Relaxed structures from a DFT study of As on Li's site in LiNbO3 (R3c)

They can include metastable forms and reference structures, such as a clean host or a free molecule. Learned potentials proposed many of the starting structures, and made any amorphous part.

A periodic cell (AsLi15Nb16O48, charge +4), relaxed in HSE06:
80
Lattice="-5.1376 -8.8986 0 -10.2753 0 0 -5.1376 -2.9662 -9.2559" pbc="T T T"
As -5.135 -2.964 -9.059
Nb -17.83 -10.351 -8.587
Nb -12.936 -10.263 -8.585
Nb -15.463 -6.071 -8.582
Nb -10.273 -5.928 -8.522
O -9.423 -10.709 -7.833
O -14.828 -4.28 -7.835
O -6.563 -2.812 -7.831
O -12.208 -8.852 -7.663
O -9.255 -7.233 -7.663
O -11.914 -6.17 -7.668
O -6.783 -6.147 -7.67
O -9.656 -4.399 -7.661
O -11.831 -2.794 -7.667
O -14.436 -10.601 -7.631
O -17.367 -8.89 -7.628
O -14.43 -7.207 -7.628
Li -10.274 -8.884 -7.027
Li -12.825 -4.453 -7.032
Li -7.719 -4.459 -7.029
Li -15.41 -8.899 -6.829
Nb -12.832 -7.379 -6.193
Nb -7.74 -7.419 -6.194
Nb -10.254 -2.989 -6.194
Nb -5.139 -2.965 -6.112
O -16.02 -10.349 -5.365
O -13.855 -8.698 -5.367
O -8.749 -8.732 -5.352
O -16.369 -7.646 -5.359
O -10.95 -10.349 -5.325
O -11.209 -7.62 -5.298
O -13.466 -5.855 -5.347
O -8.343 -5.891 -5.305
O -11.275 -4.283 -5.307
O -6.109 -4.308 -5.317
O -8.618 -3.208 -5.34
O -13.765 -3.136 -5.318
Li -12.915 -10.376 -4.688
Li -17.941 -10.314 -4.687
Li -15.374 -5.995 -4.685
Li -10.273 -5.93 -4.709
Nb -15.408 -8.894 -3.925
Nb -10.33 -8.866 -3.908
Nb -7.698 -4.512 -3.91
Nb -12.785 -4.406 -3.912
O -6.787 -9.125 -3.077
O -14.778 -7.358 -3.072
O -9.257 -1.318 -3.073
O -11.919 -9.09 -2.981
O -9.659 -7.369 -3
O -6.722 -5.778 -2.971
O -11.825 -5.743 -3
O -9.336 -4.687 -3
O -4.18 -4.674 -3
O -12.181 -2.93 -2.977
O -7.087 -2.939 -3
O -4.137 -1.287 -3
Li -7.698 -7.455 -2.428
Li -12.874 -7.4 -2.43
Li -10.242 -2.942 -2.429
Li -5.132 -2.962 -2.312
Nb -10.276 -5.926 -1.676
Nb -5.031 -5.876 -1.666
Nb -7.716 -1.598 -1.666
Nb -2.664 -1.413 -1.663
O -13.799 -8.921 -0.654
O -8.343 -8.812 -0.745
O -5.923 -7.489 -0.653
O -11.3 -7.268 -0.734
O -13.742 -6.162 -0.734
O -8.612 -6.148 -0.724
O -5.735 -4.457 -0.708
O -10.919 -4.376 -0.73
O -8.746 -2.814 -0.743
O -3.553 -2.734 -0.712
O -6.136 -1.704 -0.702
O -11.104 -1.383 -0.651
Li -7.638 -4.397 -0.02
Li -2.643 -4.411 -0.018
Li -5.129 -0.077 -0.02

A periodic cell (AsLi15Nb16O48, charge +3, net moment 1 μB), relaxed in HSE06:
80
Lattice="-5.1376 -8.8986 0 -10.2753 0 0 -5.1376 -2.9662 -9.2559" pbc="T T T"
As -5.14 -2.959 -9.077
Nb -17.826 -10.361 -8.589
Nb -12.935 -10.265 -8.587
Nb -15.461 -6.069 -8.58
Nb -10.271 -5.936 -8.516
O -9.397 -10.692 -7.815
O -14.819 -4.319 -7.808
O -6.589 -2.807 -7.816
O -9.259 -7.245 -7.655
O -11.915 -6.167 -7.659
O -6.777 -6.158 -7.656
O -9.648 -4.407 -7.653
O -14.456 -10.598 -7.637
O -17.344 -8.881 -7.635
O -12.213 -8.859 -7.648
O -14.427 -7.235 -7.633
O -11.83 -2.795 -7.65
Li -10.269 -8.899 -7.008
Li -12.832 -4.459 -7.018
Li -7.714 -4.462 -7.007
Li -15.408 -8.903 -6.84
Nb -12.833 -7.393 -6.188
Nb -7.727 -7.423 -6.19
Nb -10.256 -2.987 -6.188
Nb -5.132 -2.973 -6.118
O -8.734 -8.746 -5.355
O -16.024 -10.357 -5.345
O -10.936 -10.347 -5.349
O -13.849 -8.708 -5.345
O -16.365 -7.646 -5.338
O -11.206 -7.621 -5.301
O -13.478 -5.868 -5.349
O -8.343 -5.897 -5.31
O -11.269 -4.292 -5.307
O -6.118 -4.308 -5.335
O -13.759 -3.154 -5.334
O -8.613 -3.197 -5.344
Li -12.88 -10.372 -4.657
Li -17.946 -10.346 -4.658
Li -15.392 -5.981 -4.659
Li -10.265 -5.936 -4.705
Nb -15.407 -8.902 -3.899
Nb -10.296 -8.876 -3.908
Nb -7.706 -4.487 -3.906
Nb -12.799 -4.438 -3.909
O -11.901 -9.115 -3.011
O -6.775 -9.133 -3.04
O -14.783 -7.374 -3.032
O -9.636 -7.376 -3.001
O -11.835 -5.767 -2.996
O -6.713 -5.762 -2.997
O -9.343 -4.675 -3.003
O -4.193 -4.671 -3.019
O -12.202 -2.943 -3.001
O -7.069 -2.938 -3.018
O -9.261 -1.314 -3.033
O -4.137 -1.311 -3.02
Li -12.882 -7.454 -2.366
Li -7.661 -7.445 -2.375
Li -10.27 -2.919 -2.36
Li -5.133 -2.964 -2.318
Nb -10.274 -5.93 -1.671
Nb -5.057 -5.868 -1.648
Nb -7.688 -1.575 -1.644
Nb -2.655 -1.452 -1.643
O -13.571 -8.889 -0.696
O -8.341 -8.846 -0.727
O -11.268 -7.261 -0.718
O -6.052 -7.329 -0.684
O -13.762 -6.155 -0.716
O -8.627 -6.138 -0.712
O -10.915 -4.409 -0.716
O -5.753 -4.43 -0.71
O -8.722 -2.802 -0.725
O -3.573 -2.775 -0.715
O -6.091 -1.713 -0.707
O -11.188 -1.593 -0.685
Li -7.653 -4.394 -0.012
Li -2.632 -4.431 -0.004
Li -5.114 -0.072 -0.008

A periodic cell (AsLi15Nb16O48, charge +2), relaxed in HSE06:
80
Lattice="-5.1376 -8.8986 0 -10.2753 0 0 -5.1376 -2.9662 -9.2559" pbc="T T T"
Li -7.771 -7.404 -9.247
As -10.319 -11.795 -9.063
Nb -17.792 -10.37 -8.609
Nb -12.962 -10.221 -8.611
Nb -15.468 -6.053 -8.577
Nb -10.272 -5.936 -8.518
O -9.386 -10.694 -7.834
O -14.849 -4.342 -7.766
O -6.593 -2.776 -7.832
O -11.92 -6.163 -7.654
O -14.472 -10.598 -7.635
O -17.344 -8.875 -7.635
O -12.224 -8.849 -7.63
O -9.265 -7.252 -7.648
O -14.422 -7.244 -7.635
O -6.783 -6.175 -7.633
O -9.642 -4.405 -7.647
O -11.824 -2.798 -7.63
Li -10.269 -8.9 -6.999
Li -12.841 -4.469 -7.009
Li -7.716 -4.465 -6.998
Li -15.414 -8.896 -6.834
Nb -12.84 -7.4 -6.191
Nb -7.721 -7.422 -6.193
Nb -10.259 -2.986 -6.186
Nb -5.126 -2.986 -6.135
O -10.923 -10.348 -5.385
O -8.728 -8.763 -5.365
O -13.494 -5.869 -5.352
O -6.131 -4.305 -5.353
O -13.754 -3.164 -5.354
O -16.022 -10.361 -5.325
O -13.853 -8.707 -5.328
O -16.368 -7.653 -5.317
O -11.206 -7.622 -5.319
O -8.345 -5.897 -5.323
O -11.271 -4.299 -5.319
O -8.607 -3.189 -5.349
Li -10.262 -5.942 -4.7
Li -17.949 -10.365 -4.639
Li -12.855 -10.367 -4.646
Li -15.411 -5.973 -4.642
Nb -15.408 -8.904 -3.874
Nb -10.267 -8.89 -3.922
Nb -12.82 -4.454 -3.918
Nb -7.703 -4.462 -3.907
O -11.888 -9.139 -3.068
O -6.768 -9.143 -3.008
O -14.79 -7.38 -3.002
O -9.619 -7.378 -3.02
O -11.842 -5.787 -3.009
O -6.707 -5.753 -3.029
O -9.354 -4.657 -3.02
O -4.205 -4.662 -3.041
O -12.221 -2.951 -3.042
O -7.052 -2.939 -3.04
O -9.26 -1.309 -3.006
O -4.143 -1.332 -3.047
Li -12.868 -7.48 -2.364
Li -7.648 -7.438 -2.358
Li -5.138 -2.962 -2.309
Li -10.288 -2.913 -2.332
Nb -10.28 -5.916 -1.692
Nb -5.086 -5.853 -1.624
Nb -7.662 -1.53 -1.62
Nb -2.648 -1.495 -1.615
O -13.266 -8.83 -0.758
O -8.327 -8.856 -0.715
O -11.204 -7.24 -0.691
O -6.178 -7.139 -0.689
O -13.773 -6.151 -0.71
O -8.638 -6.102 -0.712
O -10.909 -4.457 -0.695
O -5.774 -4.394 -0.711
O -8.724 -2.763 -0.704
O -3.616 -2.817 -0.719
O -11.316 -1.866 -0.713
O -6.046 -1.734 -0.71
Li -7.668 -4.36 -0.005
Li -5.094 -0.085 -0.007

A periodic cell (AsLi15Nb16O48, charge +4), relaxed in DD-RSH-CAM:
80
Lattice="-5.1376 -8.8986 0 -10.2753 0 0 -5.1376 -2.9662 -9.2559" pbc="T T T"
As -5.135 -2.964 -9.048
Nb -17.836 -10.347 -8.594
Nb -12.938 -10.271 -8.592
Nb -15.456 -6.068 -8.589
Nb -10.273 -5.929 -8.523
O -9.416 -10.727 -7.834
O -14.848 -4.278 -7.836
O -6.551 -2.795 -7.832
O -12.231 -8.86 -7.67
O -9.247 -7.21 -7.662
O -11.898 -6.188 -7.666
O -6.764 -6.162 -7.676
O -9.68 -4.403 -7.66
O -11.827 -2.771 -7.673
O -14.414 -10.624 -7.628
O -17.399 -8.897 -7.626
O -14.421 -7.176 -7.625
Li -10.28 -8.875 -7.033
Li -12.815 -4.452 -7.039
Li -7.724 -4.468 -7.036
Li -15.409 -8.898 -6.828
Nb -12.83 -7.378 -6.191
Nb -7.742 -7.419 -6.191
Nb -10.253 -2.99 -6.191
Nb -5.138 -2.965 -6.099
O -16.001 -10.351 -5.368
O -13.863 -8.68 -5.369
O -16.38 -7.662 -5.361
O -10.928 -10.351 -5.321
O -8.754 -8.708 -5.346
O -11.222 -7.639 -5.293
O -13.442 -5.863 -5.341
O -8.321 -5.893 -5.3
O -11.284 -4.262 -5.302
O -6.118 -4.289 -5.313
O -13.777 -3.154 -5.314
O -8.636 -3.225 -5.335
Li -12.92 -10.378 -4.692
Li -17.94 -10.308 -4.692
Li -15.369 -5.998 -4.69
Li -10.273 -5.929 -4.716
Nb -15.409 -8.895 -3.928
Nb -10.332 -8.865 -3.901
Nb -7.699 -4.513 -3.903
Nb -12.783 -4.407 -3.904
O -6.771 -9.135 -3.076
O -14.796 -7.367 -3.071
O -9.256 -1.299 -3.072
O -11.91 -9.103 -2.976
O -9.685 -7.37 -2.994
O -6.714 -5.763 -2.967
O -11.814 -5.72 -2.993
O -9.322 -4.708 -2.994
O -4.165 -4.694 -2.995
O -12.198 -2.931 -2.973
O -7.113 -2.942 -2.995
O -4.128 -1.264 -2.994
Li -7.704 -7.454 -2.446
Li -12.871 -7.396 -2.448
Li -10.24 -2.946 -2.447
Li -5.132 -2.962 -2.318
Nb -10.276 -5.925 -1.672
Nb -5.018 -5.882 -1.673
Nb -7.728 -1.605 -1.673
Nb -2.664 -1.398 -1.671
O -8.327 -8.816 -0.748
O -11.31 -7.247 -0.728
O -13.752 -6.175 -0.737
O -8.625 -6.168 -0.718
O -5.709 -4.47 -0.708
O -10.896 -4.378 -0.724
O -8.751 -2.799 -0.747
O -3.554 -2.706 -0.712
O -6.159 -1.719 -0.703
O -13.813 -8.937 -0.643
O -5.904 -7.493 -0.641
O -11.111 -1.364 -0.64
Li -7.631 -4.397 -0.029
Li -2.646 -4.406 -0.026
Li -5.133 -0.081 -0.029

A periodic cell (AsLi15Nb16O48, charge +3, net moment 1 μB), relaxed in DD-RSH-CAM:
80
Lattice="-5.1376 -8.8986 0 -10.2753 0 0 -5.1376 -2.9662 -9.2559" pbc="T T T"
As -5.148 -2.949 -8.994
Nb -17.796 -10.368 -8.619
Nb -12.945 -10.237 -8.616
Nb -15.482 -6.084 -8.609
Nb -10.27 -5.935 -8.52
O -9.398 -10.728 -7.842
O -14.858 -4.295 -7.835
O -6.561 -2.785 -7.837
O -12.247 -8.851 -7.655
O -9.254 -7.224 -7.65
O -11.898 -6.182 -7.655
O -6.765 -6.19 -7.658
O -11.808 -2.771 -7.655
O -14.419 -10.633 -7.634
O -17.395 -8.899 -7.631
O -14.416 -7.179 -7.629
O -9.667 -4.413 -7.648
Li -10.286 -8.873 -7.007
Li -12.806 -4.457 -7.02
Li -7.728 -4.49 -7.006
Li -15.409 -8.9 -6.803
Nb -12.837 -7.39 -6.193
Nb -7.731 -7.429 -6.193
Nb -10.251 -2.986 -6.192
Nb -5.133 -2.974 -6.108
O -15.995 -10.358 -5.343
O -10.918 -10.354 -5.345
O -13.862 -8.684 -5.345
O -8.744 -8.728 -5.348
O -16.379 -7.671 -5.337
O -11.221 -7.645 -5.308
O -13.455 -5.87 -5.342
O -8.318 -5.902 -5.313
O -11.282 -4.268 -5.314
O -6.125 -4.292 -5.332
O -13.773 -3.169 -5.332
O -8.626 -3.22 -5.337
Li -10.267 -5.936 -4.724
Li -12.896 -10.374 -4.648
Li -17.939 -10.333 -4.648
Li -15.384 -5.995 -4.649
Nb -15.407 -8.902 -3.893
Nb -10.299 -8.883 -3.905
Nb -7.696 -4.487 -3.901
Nb -12.803 -4.431 -3.907
O -6.761 -9.151 -3.033
O -11.89 -9.129 -3.014
O -14.804 -7.377 -3.027
O -9.66 -7.373 -3.003
O -6.706 -5.75 -2.997
O -11.819 -5.749 -3
O -9.335 -4.696 -3.003
O -4.177 -4.691 -3.02
O -12.219 -2.944 -3.005
O -7.093 -2.945 -3.02
O -9.25 -1.293 -3.028
O -4.13 -1.289 -3.022
Li -7.663 -7.45 -2.404
Li -12.88 -7.449 -2.398
Li -10.266 -2.915 -2.39
Li -5.133 -2.965 -2.307
Nb -10.272 -5.926 -1.707
Nb -5.062 -5.881 -1.631
Nb -7.695 -1.557 -1.624
Nb -2.642 -1.452 -1.624
O -13.494 -8.899 -0.678
O -8.324 -8.841 -0.737
O -6.067 -7.274 -0.658
O -11.263 -7.241 -0.717
O -13.767 -6.173 -0.727
O -8.641 -6.143 -0.715
O -10.9 -4.42 -0.715
O -5.727 -4.432 -0.707
O -8.735 -2.784 -0.732
O -3.587 -2.755 -0.711
O -11.237 -1.65 -0.666
O -6.102 -1.737 -0.703
Li -7.64 -4.367 -0.007
Li -2.662 -4.432 0.001
Li -5.098 -0.097 -0.005

A periodic cell (AsLi15Nb16O48, charge +2), relaxed in DD-RSH-CAM:
80
Lattice="-5.1376 -8.8986 0 -10.2753 0 0 -5.1376 -2.9662 -9.2559" pbc="T T T"
Li -7.797 -7.396 -9.245
As -5.163 -2.904 -9.006
Nb -17.769 -10.36 -8.629
Nb -12.964 -10.215 -8.623
Nb -15.473 -6.064 -8.592
Nb -10.274 -5.935 -8.527
O -9.368 -10.727 -7.84
O -14.891 -4.327 -7.78
O -6.569 -2.741 -7.822
O -9.261 -7.232 -7.651
O -11.909 -6.172 -7.659
O -9.662 -4.41 -7.652
O -14.452 -10.621 -7.638
O -17.368 -8.875 -7.639
O -12.253 -8.848 -7.628
O -14.413 -7.213 -7.637
O -6.767 -6.191 -7.635
O -11.819 -2.771 -7.631
Li -10.283 -8.875 -6.986
Li -12.816 -4.469 -7.004
Li -7.74 -4.492 -6.985
Li -15.412 -8.892 -6.808
Nb -12.84 -7.401 -6.197
Nb -7.722 -7.426 -6.199
Nb -10.257 -2.983 -6.192
Nb -5.132 -2.988 -6.124
O -10.904 -10.353 -5.376
O -8.739 -8.741 -5.364
O -13.469 -5.87 -5.354
O -15.998 -10.362 -5.327
O -13.865 -8.682 -5.328
O -16.383 -7.674 -5.32
O -11.22 -7.636 -5.323
O -8.325 -5.906 -5.324
O -11.275 -4.277 -5.321
O -6.136 -4.291 -5.339
O -13.77 -3.182 -5.349
O -8.621 -3.21 -5.348
Li -10.262 -5.943 -4.724
Li -17.944 -10.361 -4.631
Li -12.865 -10.36 -4.637
Li -15.406 -5.989 -4.627
Nb -15.41 -8.905 -3.875
Nb -10.265 -8.894 -3.919
Nb -12.829 -4.456 -3.918
Nb -7.698 -4.462 -3.905
O -11.882 -9.16 -3.08
O -12.246 -2.951 -3.056
O -6.759 -9.163 -3.015
O -14.819 -7.381 -3.006
O -9.64 -7.384 -3.014
O -11.835 -5.771 -2.997
O -6.702 -5.738 -3.031
O -9.343 -4.672 -3.011
O -4.19 -4.678 -3.04
O -7.071 -2.949 -3.035
O -9.248 -1.29 -3.012
O -4.14 -1.313 -3.046
Li -12.889 -7.493 -2.374
Li -7.64 -7.45 -2.368
Li -5.137 -2.959 -2.285
Li -10.288 -2.892 -2.338
Nb -10.279 -5.91 -1.71
Nb -5.098 -5.867 -1.612
Nb -7.666 -1.517 -1.621
Nb -2.631 -1.499 -1.616
O -13.248 -8.825 -0.774
O -8.289 -8.865 -0.713
O -11.2 -7.221 -0.679
O -6.186 -7.11 -0.687
O -13.788 -6.168 -0.708
O -8.653 -6.122 -0.707
O -10.882 -4.471 -0.685
O -5.748 -4.391 -0.715
O -3.632 -2.789 -0.724
O -8.731 -2.734 -0.7
O -11.322 -1.911 -0.74
O -6.063 -1.752 -0.716
Li -7.656 -4.335 -0.004
Li -5.072 -0.11 -0.009
